Relaxed structures: Sc2TaNbGe2

In Sc2TaNbGe2, every Sc atom was replaced by Ti, Zr or Hf. Each began in the structure of Sc2TaNbGe2, and the atoms and the lattice relaxed within its symmetry.

Sc2TaNbGe2 (P-4m2), relaxed in r2SCAN (our DFT code):
{"group": "P-4m2", "cell": {"a": 3.918, "c": 7.403}, "sites": [["Ge", "2g", 0, 0.5, 0.7341], ["Nb", "1b", 0.5, 0.5, 0], ["Sc", "2g", 0, 0.5, 0.3507], ["Ta", "1a", 0, 0, 0]]}

Sc2TaNbGe2 (P-4m2), relaxed in optB86b-vdW (VASP):
{"group": "P-4m2", "cell": {"a": 3.912, "c": 7.404}, "sites": [["Ge", "2g", 0, 0.5, 0.7312], ["Nb", "1b", 0.5, 0.5, 0], ["Sc", "2g", 0, 0.5, 0.3507], ["Ta", "1a", 0, 0, 0]]}

Sc2TaNbGe2 (P-4m2), relaxed in MS1 (VASP):
{"group": "P-4m2", "cell": {"a": 3.903, "c": 7.411}, "sites": [["Ge", "2g", 0, 0.5, 0.7362], ["Nb", "1b", 0.5, 0.5, 0], ["Sc", "2g", 0, 0.5, 0.3523], ["Ta", "1a", 0, 0, 0]]}

Sc2TaNbGe2 (P-4m2), relaxed in revTPSS (VASP):
{"group": "P-4m2", "cell": {"a": 3.902, "c": 7.379}, "sites": [["Ge", "2g", 0, 0.5, 0.7342], ["Nb", "1b", 0.5, 0.5, 0], ["Sc", "2g", 0, 0.5, 0.351], ["Ta", "1a", 0, 0, 0]]}

Sc2TaNbGe2 (P-4m2), relaxed in HSE06 (our DFT code):
{"group": "P-4m2", "cell": {"a": 3.927, "c": 7.365}, "sites": [["Ge", "2g", 0, 0.5, 0.7354], ["Nb", "1b", 0.5, 0.5, 0], ["Sc", "2g", 0, 0.5, 0.3492], ["Ta", "1a", 0, 0, 0]]}

Sc2TaNbGe2 (P-4m2), relaxed in HISS+SOC (our DFT code):
{"group": "P-4m2", "cell": {"a": 3.924, "c": 7.339}, "sites": [["Ge", "2g", 0, 0.5, 0.7359], ["Nb", "1b", 0.5, 0.5, 0], ["Sc", "2g", 0, 0.5, 0.3485], ["Ta", "1a", 0, 0, 0]]}

Sc2TaNbGe2 (P-4m2), relaxed in rev-vdW-DF2 (CP2K):
{"group": "P-4m2", "cell": {"a": 3.916, "c": 7.433}, "sites": [["Ge", "2g", 0, 0.5, 0.7311], ["Nb", "1b", 0.5, 0.5, 0], ["Sc", "2g", 0, 0.5, 0.3507], ["Ta", "1a", 0, 0, 0]]}

Ti2TaNbGe2 (P-4m2), relaxed in PBEsol (our DFT code):
{"group": "P-4m2", "cell": {"a": 3.734, "c": 7.175}, "sites": [["Ge", "2g", 0, 0.5, 0.72], ["Nb", "1b", 0.5, 0.5, 0], ["Ta", "1a", 0, 0, 0], ["Ti", "2g", 0, 0.5, 0.3593]]}

Ti2TaNbGe2 (P-4m2), relaxed in optB86b-vdW (VASP):
{"group": "P-4m2", "cell": {"a": 3.769, "c": 7.229}, "sites": [["Ge", "2g", 0, 0.5, 0.7185], ["Nb", "1b", 0.5, 0.5, 0], ["Ta", "1a", 0, 0, 0], ["Ti", "2g", 0, 0.5, 0.3584]]}

Ti2TaNbGe2 (P-4m2), relaxed in MS1 (VASP):
{"group": "P-4m2", "cell": {"a": 3.752, "c": 7.205}, "sites": [["Ge", "2g", 0, 0.5, 0.7208], ["Nb", "1b", 0.5, 0.5, 0], ["Ta", "1a", 0, 0, 0], ["Ti", "2g", 0, 0.5, 0.3608]]}

Ti2TaNbGe2 (P-4m2), relaxed in revTPSS (VASP):
{"group": "P-4m2", "cell": {"a": 3.751, "c": 7.183}, "sites": [["Ge", "2g", 0, 0.5, 0.7201], ["Nb", "1b", 0.5, 0.5, 0], ["Ta", "1a", 0, 0, 0], ["Ti", "2g", 0, 0.5, 0.3587]]}

Ti2TaNbGe2 (P-4m2), relaxed in HSE06 (our DFT code):
{"group": "P-4m2", "cell": {"a": 3.748, "c": 7.198}, "sites": [["Ge", "2g", 0, 0.5, 0.7212], ["Nb", "1b", 0.5, 0.5, 0], ["Ta", "1a", 0, 0, 0], ["Ti", "2g", 0, 0.5, 0.3616]]}

Ti2TaNbGe2 (P-4m2), relaxed in HISS+SOC (our DFT code):
{"group": "P-4m2", "cell": {"a": 3.742, "c": 7.156}, "sites": [["Ge", "2g", 0, 0.5, 0.7214], ["Nb", "1b", 0.5, 0.5, 0], ["Ta", "1a", 0, 0, 0], ["Ti", "2g", 0, 0.5, 0.3615]]}

Ti2TaNbGe2 (P-4m2), relaxed in rev-vdW-DF2 (CP2K):
{"group": "P-4m2", "cell": {"a": 3.771, "c": 7.255}, "sites": [["Ge", "2g", 0, 0.5, 0.7183], ["Nb", "1b", 0.5, 0.5, 0], ["Ta", "1a", 0, 0, 0], ["Ti", "2g", 0, 0.5, 0.3589]]}

Zr2TaNbGe2 (P-4m2), relaxed in PBEsol (our DFT code):
{"group": "P-4m2", "cell": {"a": 3.821, "c": 7.487}, "sites": [["Ge", "2g", 0, 0.5, 0.7364], ["Nb", "1b", 0.5, 0.5, 0], ["Ta", "1a", 0, 0, 0], ["Zr", "2g", 0, 0.5, 0.3622]]}

Zr2TaNbGe2 (P-4m2), relaxed in optB86b-vdW (VASP):
{"group": "P-4m2", "cell": {"a": 3.853, "c": 7.546}, "sites": [["Ge", "2g", 0, 0.5, 0.7354], ["Nb", "1b", 0.5, 0.5, 0], ["Ta", "1a", 0, 0, 0], ["Zr", "2g", 0, 0.5, 0.3621]]}

Zr2TaNbGe2 (P-4m2), relaxed in MS1 (VASP):
{"group": "P-4m2", "cell": {"a": 3.834, "c": 7.518}, "sites": [["Ge", "2g", 0, 0.5, 0.735], ["Nb", "1b", 0.5, 0.5, 0], ["Ta", "1a", 0, 0, 0], ["Zr", "2g", 0, 0.5, 0.3617]]}

Zr2TaNbGe2 (P-4m2), relaxed in revTPSS (VASP):
{"group": "P-4m2", "cell": {"a": 3.84, "c": 7.504}, "sites": [["Ge", "2g", 0, 0.5, 0.7368], ["Nb", "1b", 0.5, 0.5, 0], ["Ta", "1a", 0, 0, 0], ["Zr", "2g", 0, 0.5, 0.3616]]}

Zr2TaNbGe2 (P-4m2), relaxed in HSE06 (our DFT code):
{"group": "P-4m2", "cell": {"a": 3.839, "c": 7.532}, "sites": [["Ge", "2g", 0, 0.5, 0.7378], ["Nb", "1b", 0.5, 0.5, 0], ["Ta", "1a", 0, 0, 0], ["Zr", "2g", 0, 0.5, 0.363]]}

Zr2TaNbGe2 (P-4m2), relaxed in HISS+SOC (our DFT code):
{"group": "P-4m2", "cell": {"a": 3.832, "c": 7.513}, "sites": [["Ge", "2g", 0, 0.5, 0.7389], ["Nb", "1b", 0.5, 0.5, 0], ["Ta", "1a", 0, 0, 0], ["Zr", "2g", 0, 0.5, 0.3629]]}

Zr2TaNbGe2 (P-4m2), relaxed in rev-vdW-DF2 (CP2K):
{"group": "P-4m2", "cell": {"a": 3.856, "c": 7.568}, "sites": [["Ge", "2g", 0, 0.5, 0.7352], ["Nb", "1b", 0.5, 0.5, 0], ["Ta", "1a", 0, 0, 0], ["Zr", "2g", 0, 0.5, 0.3623]]}

Hf2TaNbGe2 (P-4m2), relaxed in PBEsol (our DFT code):
{"group": "P-4m2", "cell": {"a": 3.803, "c": 7.417}, "sites": [["Ge", "2g", 0, 0.5, 0.7346], ["Hf", "2g", 0, 0.5, 0.3631], ["Nb", "1b", 0.5, 0.5, 0], ["Ta", "1a", 0, 0, 0]]}

Hf2TaNbGe2 (P-4m2), relaxed in optB86b-vdW (VASP):
{"group": "P-4m2", "cell": {"a": 3.834, "c": 7.472}, "sites": [["Ge", "2g", 0, 0.5, 0.7334], ["Hf", "2g", 0, 0.5, 0.363], ["Nb", "1b", 0.5, 0.5, 0], ["Ta", "1a", 0, 0, 0]]}

Hf2TaNbGe2 (P-4m2), relaxed in MS1 (VASP):
{"group": "P-4m2", "cell": {"a": 3.807, "c": 7.435}, "sites": [["Ge", "2g", 0, 0.5, 0.7337], ["Hf", "2g", 0, 0.5, 0.3631], ["Nb", "1b", 0.5, 0.5, 0], ["Ta", "1a", 0, 0, 0]]}

Hf2TaNbGe2 (P-4m2), relaxed in revTPSS (VASP):
{"group": "P-4m2", "cell": {"a": 3.816, "c": 7.421}, "sites": [["Ge", "2g", 0, 0.5, 0.7342], ["Hf", "2g", 0, 0.5, 0.3626], ["Nb", "1b", 0.5, 0.5, 0], ["Ta", "1a", 0, 0, 0]]}

Hf2TaNbGe2 (P-4m2), relaxed in HSE06 (our DFT code):
{"group": "P-4m2", "cell": {"a": 3.824, "c": 7.473}, "sites": [["Ge", "2g", 0, 0.5, 0.7366], ["Hf", "2g", 0, 0.5, 0.3638], ["Nb", "1b", 0.5, 0.5, 0], ["Ta", "1a", 0, 0, 0]]}

Hf2TaNbGe2 (P-4m2), relaxed in HISS+SOC (our DFT code):
{"group": "P-4m2", "cell": {"a": 3.816, "c": 7.446}, "sites": [["Ge", "2g", 0, 0.5, 0.7371], ["Hf", "2g", 0, 0.5, 0.3636], ["Nb", "1b", 0.5, 0.5, 0], ["Ta", "1a", 0, 0, 0]]}

Hf2TaNbGe2 (P-4m2), relaxed in rev-vdW-DF2 (CP2K):
{"group": "P-4m2", "cell": {"a": 3.836, "c": 7.519}, "sites": [["Ge", "2g", 0, 0.5, 0.7346], ["Hf", "2g", 0, 0.5, 0.3642], ["Nb", "1b", 0.5, 0.5, 0], ["Ta", "1a", 0, 0, 0]]}

Ti2TaNbGe2 (P-4m2), held on the lattice of Sc2TaNbGe2, relaxed in r2SCAN (our DFT code):
{"group": "P-4m2", "cell": {"a": 3.918, "c": 7.402}, "sites": [["Ge", "2g", 0, 0.5, 0.7246], ["Nb", "1b", 0.5, 0.5, 0], ["Ta", "1a", 0, 0, 0], ["Ti", "2g", 0, 0.5, 0.3571]]}

Ti2TaNbGe2 (P-4m2), held on the lattice of Sc2TaNbGe2, relaxed in PBEsol (our DFT code):
{"group": "P-4m2", "cell": {"a": 3.88, "c": 7.359}, "sites": [["Ge", "2g", 0, 0.5, 0.7241], ["Nb", "1b", 0.5, 0.5, 0], ["Ta", "1a", 0, 0, 0], ["Ti", "2g", 0, 0.5, 0.357]]}

Ti2TaNbGe2 (P-4m2), held on the lattice of Sc2TaNbGe2, relaxed in optB86b-vdW (VASP):
{"group": "P-4m2", "cell": {"a": 3.913, "c": 7.403}, "sites": [["Ge", "2g", 0, 0.5, 0.7222], ["Nb", "1b", 0.5, 0.5, 0], ["Ta", "1a", 0, 0, 0], ["Ti", "2g", 0, 0.5, 0.3561]]}

Ti2TaNbGe2 (P-4m2), held on the lattice of Sc2TaNbGe2, relaxed in MS1 (VASP):
{"group": "P-4m2", "cell": {"a": 3.903, "c": 7.409}, "sites": [["Ge", "2g", 0, 0.5, 0.7257], ["Nb", "1b", 0.5, 0.5, 0], ["Ta", "1a", 0, 0, 0], ["Ti", "2g", 0, 0.5, 0.3593]]}

Ti2TaNbGe2 (P-4m2), held on the lattice of Sc2TaNbGe2, relaxed in revTPSS (VASP):
{"group": "P-4m2", "cell": {"a": 3.902, "c": 7.379}, "sites": [["Ge", "2g", 0, 0.5, 0.7246], ["Nb", "1b", 0.5, 0.5, 0], ["Ta", "1a", 0, 0, 0], ["Ti", "2g", 0, 0.5, 0.3562]]}

Ti2TaNbGe2 (P-4m2), held on the lattice of Sc2TaNbGe2, relaxed in HSE06 (our DFT code):
{"group": "P-4m2", "cell": {"a": 3.927, "c": 7.365}, "sites": [["Ge", "2g", 0, 0.5, 0.7252], ["Nb", "1b", 0.5, 0.5, 0], ["Ta", "1a", 0, 0, 0], ["Ti", "2g", 0, 0.5, 0.3582]]}

Ti2TaNbGe2 (P-4m2), held on the lattice of Sc2TaNbGe2, relaxed in HISS+SOC (our DFT code):
{"group": "P-4m2", "cell": {"a": 3.924, "c": 7.338}, "sites": [["Ge", "2g", 0, 0.5, 0.7252], ["Nb", "1b", 0.5, 0.5, 0], ["Ta", "1a", 0, 0, 0], ["Ti", "2g", 0, 0.5, 0.3572]]}

Ti2TaNbGe2 (P-4m2), held on the lattice of Sc2TaNbGe2, relaxed in rev-vdW-DF2 (CP2K):
{"group": "P-4m2", "cell": {"a": 3.916, "c": 7.433}, "sites": [["Ge", "2g", 0, 0.5, 0.7217], ["Nb", "1b", 0.5, 0.5, 0], ["Ta", "1a", 0, 0, 0], ["Ti", "2g", 0, 0.5, 0.3564]]}
